Crystal record: LuFe2CoC (P4/mmm)

This crystal was modelled from ScFe2CoC (P4/mmm) by replacing Sc by Lu.

The geometry is from r2SCAN (our DFT code, 500 eV cutoff) under symmetry constraints. Values from the hybrid HSE06 (our DFT code) and PBEsol (our DFT code) follow a separate relaxation.

Computing times, on virtual CPUs of a shared AMD EPYC server
Method | k-points | One run
r2SCAN (our DFT code) | 11×11×11 | 83 s on 1 CPU
PBEsol (our DFT code) | 11×11×11 | 48 s on 1 CPU
HLE17 (VASP) | 11×11×11 | not given
r2SCAN+rVV10 (our DFT code) | 11×11×11 | 57 s on 1 CPU
HSE06 (our DFT code) | 9×9×9 | 58 s on 12 CPUs
PBEsol+DMFT (w2dynamics) | 16×16×14 | not given
One run is the wall time to compute the 5-atom cell from scratch, at fixed geometry with those k-points, plus any analysis of its bands, orbitals and charges, which differs between methods. DMFT's k-points and times are for primitive cells, which can have fewer atoms, and one run covers its bands and all the iterations of its loop.

r2SCAN tends to overstate a metal's moments. The formation energy's elemental references include diamond-cubic C. HSE06 tends to make a metal's bands too wide and its moments too large, so a GGA is often nearer to measurement. The density of states is a broadened average over interpolated bands, and can be 20% or more from the value at the Fermi level itself. Bulk LuFe2CoC was computed with parallel spins. At its relaxed geometry under PBEsol, one antiparallel start ends within 15 meV per magnetic atom, so the true order is left open. That test may not hold for r2SCAN, which finds much larger moments.

Formation energy (eV/atom): r2SCAN gives 0.028, HSE06 gives 0.007, PBEsol gives −0.200
Spin moment per atom (μB): r2SCAN gives 1.16, HSE06 gives 1.25, PBEsol gives 0.37
Volume per atom (Å³): r2SCAN gives 12.59, HSE06 gives 13.41, PBEsol gives 11.30
Density of states at E_F (states/eV per atom): r2SCAN gives 0.81, HSE06 gives 0.31, PBEsol gives 0.95

It has no band gap in r2SCAN, and the states at the Fermi level are mainly Fe d and Co d. It has none in HSE06 either. Dynamical mean-field theory (PBEsol+DMFT in w2dynamics; U = 7.3 eV and J = 0.88 eV on Co d; U = 6.6 eV and J = 0.82 eV on Fe d; no 4f states) describes the paramagnet at 600 K. Such results depend on U and J. The paramagnet is a Fermi liquid. It has a mass enhancement of 2.4 and unscreened d moments of up to 1.0 μB.

At 0 K, r2SCAN finds it unstable against strain, though PBEsol finds no imaginary vibration at the zone centre. In r2SCAN it is unstable against its elements.

data_LuFe2CoC
_symmetry_space_group_name_H-M 'P4/mmm'
_symmetry_Int_Tables_number 123
_cell_length_a 3.959
_cell_length_b 3.959
_cell_length_c 4.018
_cell_angle_alpha 90
_cell_angle_beta 90
_cell_angle_gamma 90
loop_
_atom_site_label
_atom_site_fract_x
_atom_site_fract_y
_atom_site_fract_z
C1 0.5 0.5 0.5
Lu1 0 0 0
Fe1 0 0.5 0.5
Co1 0.5 0.5 0